Relaxed structures from a DFT study of interstitial Na in SiC (F-43m)

They can include metastable forms and reference structures, such as a clean host or a free molecule. Learned potentials proposed many of the starting structures, and made any amorphous part.

A periodic cell (C36NaSi36, charge +1), relaxed in r2SCAN:
73
Lattice="0 -4.3567 8.7134 8.7134 0 4.3567 -4.3567 8.7134 0" pbc="T T T"
C 1.102 1.087 1.086
C -1.08 3.247 1.092
Si 2.185 0.006 2.18
Si 0.02 2.168 2.168
Si -2.163 4.348 2.169
Si 0.028 6.533 2.177
C -1.066 1.057 3.227
C 1.104 3.255 3.249
C -1.077 5.449 3.244
C 1.097 -1.092 3.252
C 3.278 1.077 3.259
C 3.247 5.421 3.279
C 1.105 7.62 3.264
Si 0.009 -0.014 4.342
Si 4.366 -0.01 4.347
Si 2.198 2.172 4.331
Si 0.043 4.38 4.312
Si -2.164 6.541 4.329
Si 8.691 0.024 4.38
Si 6.539 2.159 4.365
Si 4.362 4.347 4.351
Si 2.182 6.535 4.36
C 3.283 -1.106 5.43
C 1.129 1.059 5.412
C 5.449 1.072 5.442
C -1.025 3.313 5.374
C 3.27 3.258 5.428
C 1.107 5.443 5.435
C -3.27 5.466 5.412
C 3.271 7.614 5.443
C 5.437 5.426 5.465
Si 0.009 -2.188 6.531
Si 2.196 -0.028 6.518
Si 6.535 -0.023 6.518
Na -2.168 2.166 6.524
Si 0.149 2.167 6.519
Si 4.349 2.163 6.509
Si 2.201 4.359 6.517
Si -2.164 4.487 6.52
Si 0.023 6.531 6.515
Si 4.355 6.533 6.538
C 1.11 -1.112 7.614
C 5.455 -1.109 7.605
C 3.263 1.075 7.601
C 1.127 3.276 7.623
C 5.433 3.268 7.583
C 3.277 5.435 7.613
C -1.059 5.467 7.628
C -1.022 1.021 7.671
C -3.313 3.318 7.668
Si 6.541 2.165 8.563
Si 2.188 -2.186 8.714
Si 6.537 -2.201 8.69
Si 0.044 -0.043 8.737
Si 4.332 -0.045 8.67
Si 2.188 2.163 8.701
Si 0.014 4.353 8.703
Si 4.363 4.351 8.698
Si -2.166 2.176 8.844
C 5.394 1.021 9.737
C 5.449 -3.272 9.791
C 3.268 -1.107 9.795
C 7.643 -1.13 9.774
C 1.111 1.08 9.803
C -1.059 3.282 9.823
C 3.246 3.28 9.78
Si 4.351 -2.199 10.879
Si 6.539 -0.151 10.884
Si 2.187 -0.02 10.882
Si 4.226 2.172 10.885
Si 2.172 4.365 10.887
C 7.622 -3.265 11.973
C 5.433 -1.132 11.992

A periodic cell (C72NaSi72, charge +1), relaxed in r2SCAN:
145
Lattice="-8.7134 -6.535 6.535 -8.7134 -6.535 -6.535 8.7134 -6.535 6.535" pbc="T T T"
C -9.815 -7.62 -5.432
Si -8.727 -8.706 -4.337
Si -6.54 -6.517 -4.338
C -9.803 -9.8 -3.262
C -5.446 -9.804 -3.263
C -7.624 -7.621 -3.263
C -5.447 -5.437 -3.262
Si -13.056 -10.872 -2.186
Si -4.358 -10.893 -2.176
Si -10.892 -8.714 -2.178
Si -6.536 -8.713 -2.179
Si -8.713 -6.534 -2.176
Si -4.36 -6.533 -2.182
C -14.144 -11.942 -1.072
C -11.981 -9.797 -1.091
C -7.623 -9.805 -1.093
C -3.266 -9.8 -1.096
C -9.804 -7.626 -1.095
C -5.447 -7.621 -1.094
C -3.274 -5.449 -1.093
Si -13.067 -13.065 0.004
Si -0.035 -13.032 0.037
Si -10.899 -10.894 -0.011
Si -6.539 -10.91 -0.02
Si -2.186 -10.882 0.001
Si -8.727 -8.72 -0.02
Si -4.344 -8.706 -0.021
Si 0.001 -8.709 0
Si -6.532 -6.517 -0.021
Si -2.172 -6.532 -0.011
Si -0.003 -4.361 0.004
Si -4.356 -4.346 -0.01
Si -2.195 -2.172 0.016
C -14.144 -14.142 1.126
C -11.984 -11.981 1.088
C -7.626 -11.996 1.074
C -3.269 -11.98 1.09
C 1.087 -11.964 1.104
C -9.816 -9.806 1.074
C -5.429 -9.819 1.051
C -1.085 -9.799 1.084
C -7.641 -7.607 1.051
C -3.256 -7.62 1.073
C 1.088 -7.629 1.097
C -5.445 -5.431 1.073
C -1.088 -5.445 1.087
C -3.272 -3.266 1.093
C 1.073 -3.284 1.127
Si -6.535 -8.713 2.032
Si -8.749 -10.929 2.14
Si -4.322 -6.497 2.14
Si -13.057 -15.255 2.197
Si -10.899 -13.08 2.174
Si -6.539 -13.09 2.16
Si -2.186 -13.068 2.188
Si -13.074 -10.89 2.178
Si -4.354 -10.896 2.174
Si -0.003 -10.881 2.187
Si -10.909 -8.72 2.162
Si -2.163 -8.706 2.162
Si 2.177 -8.711 2.187
Si 0.002 -6.534 2.179
Si 2.182 -4.374 2.198
Si -2.171 -4.347 2.176
C -7.682 -9.861 3.207
C -9.839 -7.608 3.25
C -5.388 -7.564 3.208
C -9.804 -16.331 3.268
C -11.981 -14.16 3.272
C -7.624 -14.164 3.264
C -3.267 -14.165 3.27
C -9.816 -11.995 3.263
C -5.429 -12.019 3.25
C -1.085 -11.984 3.269
C -11.983 -9.804 3.265
C -3.232 -9.818 3.251
C 1.086 -9.797 3.271
C -1.088 -7.622 3.264
C 3.27 -7.628 3.272
C 1.09 -5.454 3.274
C -3.255 -5.431 3.263
Si -8.727 -13.089 4.348
Si -10.909 -10.907 4.349
Si -2.162 -6.519 4.35
Si -8.728 -17.406 4.363
Si -10.892 -15.247 4.355
Si -6.535 -15.248 4.356
Si -4.343 -13.09 4.363
Si -6.535 -11.037 4.355
Si -2.163 -10.907 4.363
Si 2.177 -10.881 4.356
Si -8.858 -8.713 4.356
Na -6.535 -8.713 4.356
Si -4.213 -8.712 4.357
Si -0.002 -8.713 4.356
Si 4.357 -8.713 4.356
Si 2.178 -6.544 4.357
Si -6.536 -6.389 4.357
Si 0.002 -4.357 4.354
C -9.815 -18.5 5.449
C -7.625 -16.332 5.448
C -9.805 -14.164 5.443
C -5.448 -14.163 5.448
C -3.256 -11.996 5.45
C 1.089 -11.973 5.438
C -1.088 -9.805 5.447
C 3.269 -9.798 5.44
C 1.087 -7.629 5.441
C 5.445 -7.622 5.447
C 3.268 -5.454 5.439
C -1.084 -5.442 5.443
C -7.641 -12.018 5.461
C -5.388 -9.861 5.505
C -9.839 -9.819 5.462
C -7.684 -7.565 5.505
C -3.231 -7.607 5.463
Si -4.359 -15.25 6.535
Si -2.172 -13.08 6.537
Si 0.002 -10.892 6.533
Si 2.178 -8.714 6.525
Si -0.002 -6.545 6.525
Si 4.354 -6.536 6.534
Si -6.54 -17.405 6.552
Si -6.532 -13.088 6.552
Si -4.323 -10.928 6.572
Si -2.162 -8.72 6.55
Si -6.536 -8.713 6.68
C -5.447 -16.33 7.632
C -3.273 -14.161 7.62
C -5.445 -11.995 7.639
C -1.088 -11.982 7.625
C -3.255 -9.806 7.638
C 1.089 -9.797 7.615
C -1.084 -7.627 7.627
C 3.267 -7.631 7.615
Si -4.355 -13.079 8.723
Si -0.004 -13.065 8.708
Si -2.172 -10.893 8.723
Si 2.182 -10.873 8.695
Si 0.002 -8.716 8.711
Si 4.355 -8.711 8.712
C -3.272 -11.977 9.805
C 1.072 -11.943 9.786
C 3.266 -9.799 9.799
Si -2.195 -13.054 10.898

A periodic cell (C36NaSi36, charge +1), relaxed in HSE06:
73
Lattice="0 -4.3567 8.7134 8.7134 0 4.3567 -4.3567 8.7134 0" pbc="T T T"
C 1.102 1.087 1.086
C -1.08 3.247 1.092
Si 2.185 0.006 2.18
Si 0.02 2.168 2.168
Si -2.163 4.348 2.169
Si 0.028 6.533 2.177
C -1.066 1.057 3.227
C 1.104 3.255 3.249
C -1.077 5.449 3.244
C 1.097 -1.092 3.252
C 3.278 1.077 3.259
C 3.247 5.421 3.279
C 1.105 7.62 3.264
Si 0.009 -0.014 4.342
Si 4.366 -0.01 4.347
Si 2.198 2.172 4.331
Si 0.043 4.38 4.312
Si -2.164 6.541 4.329
Si 8.691 0.024 4.38
Si 6.539 2.159 4.365
Si 4.362 4.347 4.351
Si 2.182 6.535 4.36
C 3.283 -1.106 5.43
C 1.129 1.059 5.412
C 5.449 1.072 5.442
C -1.025 3.313 5.374
C 3.27 3.258 5.428
C 1.107 5.443 5.435
C -3.27 5.466 5.412
C 3.271 7.614 5.443
C 5.437 5.426 5.465
Si 0.009 -2.188 6.531
Si 2.196 -0.028 6.518
Si 6.535 -0.023 6.518
Na -2.168 2.166 6.524
Si 0.149 2.167 6.519
Si 4.349 2.163 6.509
Si 2.201 4.359 6.517
Si -2.164 4.487 6.52
Si 0.023 6.531 6.515
Si 4.355 6.533 6.538
C 1.11 -1.112 7.614
C 5.455 -1.109 7.605
C 3.263 1.075 7.601
C 1.127 3.276 7.623
C 5.433 3.268 7.583
C 3.277 5.435 7.613
C -1.059 5.467 7.628
C -1.022 1.021 7.671
C -3.313 3.318 7.668
Si 6.541 2.165 8.563
Si 2.188 -2.186 8.714
Si 6.537 -2.201 8.69
Si 0.044 -0.043 8.737
Si 4.332 -0.045 8.67
Si 2.188 2.163 8.701
Si 0.014 4.353 8.703
Si 4.363 4.351 8.698
Si -2.166 2.176 8.844
C 5.394 1.021 9.737
C 5.449 -3.272 9.791
C 3.268 -1.107 9.795
C 7.643 -1.13 9.774
C 1.111 1.08 9.803
C -1.059 3.282 9.823
C 3.246 3.28 9.78
Si 4.351 -2.199 10.879
Si 6.539 -0.151 10.884
Si 2.187 -0.02 10.882
Si 4.226 2.172 10.885
Si 2.172 4.365 10.887
C 7.622 -3.265 11.973
C 5.433 -1.132 11.992

A periodic cell (C36NaSi36, net moment 1 μB), relaxed in HSE06:
73
Lattice="0 -4.3567 8.7134 8.7134 0 4.3567 -4.3567 8.7134 0" pbc="T T T"
C 1.102 1.087 1.086
C -1.08 3.247 1.092
Si 2.185 0.006 2.18
Si 0.02 2.168 2.168
Si -2.163 4.348 2.169
Si 0.028 6.533 2.177
C -1.066 1.057 3.227
C 1.104 3.255 3.249
C -1.077 5.449 3.244
C 1.097 -1.092 3.252
C 3.278 1.077 3.259
C 3.247 5.421 3.279
C 1.105 7.62 3.264
Si 0.009 -0.014 4.342
Si 4.366 -0.01 4.347
Si 2.198 2.172 4.331
Si 0.043 4.38 4.312
Si -2.164 6.541 4.329
Si 8.691 0.024 4.38
Si 6.539 2.159 4.365
Si 4.362 4.347 4.351
Si 2.182 6.535 4.36
C 3.283 -1.106 5.43
C 1.129 1.059 5.412
C 5.449 1.072 5.442
C -1.025 3.313 5.374
C 3.27 3.258 5.428
C 1.107 5.443 5.435
C -3.27 5.466 5.412
C 3.271 7.614 5.443
C 5.437 5.426 5.465
Si 0.009 -2.188 6.531
Si 2.196 -0.028 6.518
Si 6.535 -0.023 6.518
Na -2.168 2.166 6.524
Si 0.149 2.167 6.519
Si 4.349 2.163 6.509
Si 2.201 4.359 6.517
Si -2.164 4.487 6.52
Si 0.023 6.531 6.515
Si 4.355 6.533 6.538
C 1.11 -1.112 7.614
C 5.455 -1.109 7.605
C 3.263 1.075 7.601
C 1.127 3.276 7.623
C 5.433 3.268 7.583
C 3.277 5.435 7.613
C -1.059 5.467 7.628
C -1.022 1.021 7.671
C -3.313 3.318 7.668
Si 6.541 2.165 8.563
Si 2.188 -2.186 8.714
Si 6.537 -2.201 8.69
Si 0.044 -0.043 8.737
Si 4.332 -0.045 8.67
Si 2.188 2.163 8.701
Si 0.014 4.353 8.703
Si 4.363 4.351 8.698
Si -2.166 2.176 8.844
C 5.394 1.021 9.737
C 5.449 -3.272 9.791
C 3.268 -1.107 9.795
C 7.643 -1.13 9.774
C 1.111 1.08 9.803
C -1.059 3.282 9.823
C 3.246 3.28 9.78
Si 4.351 -2.199 10.879
Si 6.539 -0.151 10.884
Si 2.187 -0.02 10.882
Si 4.226 2.172 10.885
Si 2.172 4.365 10.887
C 7.622 -3.265 11.973
C 5.433 -1.132 11.992

A periodic cell (C36NaSi36, charge +1), relaxed in DD-RSH-CAM:
73
Lattice="0 -4.3567 8.7134 8.7134 0 4.3567 -4.3567 8.7134 0" pbc="T T T"
C 1.101 1.087 1.084
C -1.08 3.247 1.09
Si 2.186 0.006 2.179
Si 0.02 2.169 2.167
Si -2.163 4.349 2.168
Si 0.027 6.532 2.177
C -1.068 1.06 3.228
C -1.076 5.447 3.245
C 1.097 -1.092 3.252
C 3.276 1.078 3.259
C 1.103 3.255 3.251
C 3.248 5.424 3.275
C 1.106 7.619 3.263
Si 0.009 -0.013 4.342
Si 4.366 -0.009 4.346
Si 2.199 2.172 4.333
Si 4.362 4.349 4.35
Si 0.041 4.377 4.316
Si -2.163 6.541 4.33
Si 8.693 0.021 4.377
Si 6.536 2.161 4.363
Si 2.184 6.535 4.36
C 3.283 -1.106 5.43
C 1.127 1.061 5.415
C 5.45 1.072 5.442
C -1.027 3.31 5.377
C 3.272 3.26 5.428
C 1.107 5.443 5.435
C -3.267 5.463 5.415
C 3.271 7.615 5.443
C 5.44 5.429 5.463
Si 0.007 -2.19 6.529
Si 2.197 -0.026 6.518
Si 6.535 -0.024 6.52
Na -2.169 2.167 6.525
Si 0.144 2.168 6.519
Si 4.35 2.164 6.51
Si 2.202 4.359 6.518
Si -2.165 4.479 6.521
Si 0.023 6.531 6.516
Si 4.355 6.532 6.538
C 1.107 -1.112 7.613
C 5.455 -1.109 7.607
C 3.265 1.075 7.602
C 1.126 3.274 7.622
C 5.436 3.267 7.585
C 3.278 5.435 7.614
C -1.062 5.464 7.625
C -1.025 1.024 7.668
C -3.311 3.316 7.668
Si 6.541 2.165 8.569
Si 2.188 -2.186 8.713
Si 6.538 -2.202 8.693
Si 0.04 -0.041 8.733
Si 4.335 -0.042 8.674
Si 2.189 2.164 8.702
Si 0.013 4.351 8.702
Si 4.363 4.35 8.7
Si -2.167 2.174 8.836
C 5.397 1.025 9.739
C 5.447 -3.273 9.791
C 3.267 -1.106 9.794
C 7.641 -1.127 9.776
C 1.11 1.078 9.801
C -1.062 3.277 9.821
C 3.249 3.276 9.783
Si 4.35 -2.2 10.879
Si 6.538 -0.145 10.883
Si 2.186 -0.02 10.882
Si 4.233 2.172 10.886
Si 2.174 4.364 10.886
C 7.621 -3.265 11.975
C 5.433 -1.128 11.988

A periodic cell (C36NaSi36, net moment 1 μB), relaxed in DD-RSH-CAM:
73
Lattice="0 -4.3567 8.7134 8.7134 0 4.3567 -4.3567 8.7134 0" pbc="T T T"
C 1.1 1.087 1.084
C -1.08 3.247 1.089
Si 2.185 0.006 2.179
Si 0.02 2.17 2.166
Si -2.163 4.35 2.168
Si 0.026 6.532 2.176
C -1.068 1.06 3.227
C -1.076 5.447 3.246
C 1.097 -1.092 3.253
C 3.276 1.078 3.259
C 1.103 3.256 3.25
C 3.249 5.424 3.275
C 1.104 7.619 3.264
Si 0.008 -0.012 4.343
Si 4.366 -0.009 4.346
Si 2.199 2.172 4.333
Si 0.041 4.378 4.317
Si 4.363 4.35 4.35
Si -2.164 6.54 4.331
Si 8.693 0.021 4.377
Si 6.537 2.161 4.362
Si 2.184 6.535 4.36
C 3.283 -1.105 5.43
C 1.127 1.061 5.415
C 5.451 1.072 5.441
C -1.027 3.31 5.376
C 3.274 3.259 5.428
C 1.108 5.443 5.436
C -3.269 5.463 5.415
C 3.272 7.615 5.443
C 5.44 5.428 5.464
Si 0.007 -2.19 6.53
Si 2.195 -0.025 6.519
Si 6.535 -0.023 6.52
Na -2.169 2.168 6.525
Si 0.143 2.167 6.519
Si 4.351 2.163 6.51
Si 2.202 4.358 6.518
Si -2.165 4.482 6.521
Si 0.022 6.531 6.516
Si 4.356 6.533 6.538
C 1.107 -1.112 7.613
C 5.455 -1.109 7.607
C 3.266 1.074 7.601
C 1.127 3.273 7.621
C 5.436 3.267 7.585
C 3.278 5.435 7.614
C -1.06 5.464 7.625
C -1.026 1.023 7.668
C -3.309 3.316 7.668
Si 6.541 2.165 8.568
Si 2.188 -2.187 8.713
Si 6.538 -2.202 8.693
Si 0.04 -0.039 8.733
Si 4.335 -0.041 8.674
Si 2.188 2.163 8.702
Si 4.363 4.35 8.701
Si 0.013 4.351 8.702
Si -2.167 2.174 8.838
C 5.398 1.024 9.739
C 5.447 -3.274 9.791
C 3.267 -1.107 9.794
C 7.642 -1.128 9.776
C 1.109 1.078 9.802
C -1.062 3.278 9.822
C 3.248 3.275 9.783
Si 4.351 -2.2 10.878
Si 6.539 -0.145 10.883
Si 2.186 -0.019 10.882
Si 4.235 2.172 10.886
Si 2.173 4.363 10.886
C 7.621 -3.267 11.975
C 5.433 -1.129 11.988
